Relaxed structures: Pb4FeRuTa2O12

A uniaxial stress strained Pb4FeRuTa2O12 along [100]. Positive strain is tensile. Indices refer to the conventional cell of the ordered crystal (I4/mmm). On the tetragonal axes of the simpler crystal in which Ru and Fe aren't told apart, [100] is of the type <110>. The atoms and the rest of the lattice relaxed, so that the only stress is the imposed one.

Pb4FeRuTa2O12 (I4/mmm), -1% uniaxial strain along [100], spin-polarized, relaxed in PBEsol:
{"group": "Immm", "cell": {"a": 5.575, "b": 5.658, "c": 16.094}, "sites": [["Fe", "2c", 0, 0, 0.5], ["O", "4i", 0, 0, 0.1259], ["O", "4i", 0, 0, 0.3708], ["O", "8k", 0.25, 0.25, 0.25], ["O", "8n", 0.2499, 0.2506, 0], ["Pb", "4j", 0, 0.5, 0.1092], ["Pb", "4j", 0, 0.5, 0.3906], ["Ru", "2a", 0, 0, 0], ["Ta", "4i", 0, 0, 0.2503]]}

Pb4FeRuTa2O12 (I4/mmm), -2% uniaxial strain along [100], spin-polarized, relaxed in PBEsol:
{"group": "Immm", "cell": {"a": 5.518, "b": 5.685, "c": 16.13}, "sites": [["Fe", "2c", 0, 0, 0.5], ["O", "4i", 0, 0, 0.1259], ["O", "4i", 0, 0, 0.3706], ["O", "8k", 0.25, 0.25, 0.25], ["O", "8n", 0.2498, 0.2512, 0], ["Pb", "4j", 0, 0.5, 0.1091], ["Pb", "4j", 0, 0.5, 0.3905], ["Ru", "2a", 0, 0, 0], ["Ta", "4i", 0, 0, 0.2503]]}

Pb4FeRuTa2O12 (I4/mmm), -3% uniaxial strain along [100], spin-polarized, relaxed in PBEsol:
{"group": "Immm", "cell": {"a": 5.462, "b": 5.713, "c": 16.168}, "sites": [["Fe", "2c", 0, 0, 0.5], ["O", "4i", 0, 0, 0.1259], ["O", "4i", 0, 0, 0.3704], ["O", "8k", 0.25, 0.25, 0.25], ["O", "8n", 0.2497, 0.2518, 0], ["Pb", "4j", 0, 0.5, 0.109], ["Pb", "4j", 0, 0.5, 0.3905], ["Ru", "2a", 0, 0, 0], ["Ta", "4i", 0, 0, 0.2503]]}

Pb4FeRuTa2O12 (I4/mmm), -3% uniaxial strain along [100], other dimensions held, spin-polarized, relaxed in PBEsol:
{"group": "Immm", "cell": {"a": 5.462, "b": 5.631, "c": 16.057}, "sites": [["Fe", "2c", 0, 0, 0.5], ["O", "4i", 0, 0, 0.1258], ["O", "4i", 0, 0, 0.371], ["O", "8k", 0.25, 0.25, 0.25], ["O", "8n", 0.2495, 0.2478, 0.5], ["Pb", "4j", 0, 0.5, 0.1094], ["Pb", "4j", 0, 0.5, 0.3902], ["Ru", "2a", 0, 0, 0], ["Ta", "4i", 0, 0, 0.2503]]}
